Orthorhombic HfNbTi2O8 from first principles

The starting structure is that of TiO2 (P4_2/mnm), with 1/4 of the Ti replaced by Hf and 1/4 of the Ti replaced by Nb in one ordered arrangement.

How was it computed?
Structure relaxed by PBEsol in the program GPAW. Relaxed separately: the machine-learned potential SevenNet-l3i5.

Computing times, on virtual CPUs of a shared server
Method | k-points | One run
PBEsol (GPAW) | 7×7×5 | 2.6 min on 8 CPUs
TPSS (VASP) | 7×7×5 | not given
HSE03 (VASP) | 4×4×3 | not given
SevenNet-l3i5 | n/a | under 1 s on 1 CPU
One run is the wall time to compute the 12-atom cell from scratch, at fixed geometry with those k-points, plus any analysis of its bands, orbitals and charges, which differs between methods.

The density of states is a broadened average over interpolated bands, and can be 20% or more from the value at the Fermi level itself. The orbitals' densities at the program's own Fermi level add up to more than the PBEsol density of states. Two such values in three are over 10% too low, and some by half. The spins were started parallel, and another order may lie lower.

Where are the atoms?
The crystal is orthorhombic (Cmmm). Its primitive cell in extended XYZ format, in Å:
12
Lattice="3.3343 -3.3177 0 3.3343 3.3177 0 0 0 6.1076" pbc="T T T"
O 3.334 1.295 0
O 5.329 0 4.643
O 1.34 0 4.643
O 3.334 -1.295 0
O 3.334 1.248 3.054
O 5.329 0 1.464
O 1.34 0 1.464
O 3.334 -1.248 3.054
Ti 3.334 0 4.584
Ti 3.334 0 1.524
Nb 0 0 0
Hf 0 0 3.054

What does the calculation predict?
Property | Method and value
Formation energy (eV/atom) | PBEsol gives −3.061
Spin moment per atom (μB) | PBEsol gives 0.06
Volume per atom (Å³) | PBEsol gives 11.26, SevenNet-l3i5 gives 11.64
Bulk modulus (GPa) | SevenNet-l3i5 gives 204
Density of states within 0.4 eV of E_F (states/eV per atom) | PBEsol gives 0.35

It has no band gap in PBEsol, and the states at the Fermi level are mainly Ti d and Nb d.

What is known of its stability?
At 0 K, SevenNet-l3i5 finds no imaginary vibration in a supercell of 48 atoms.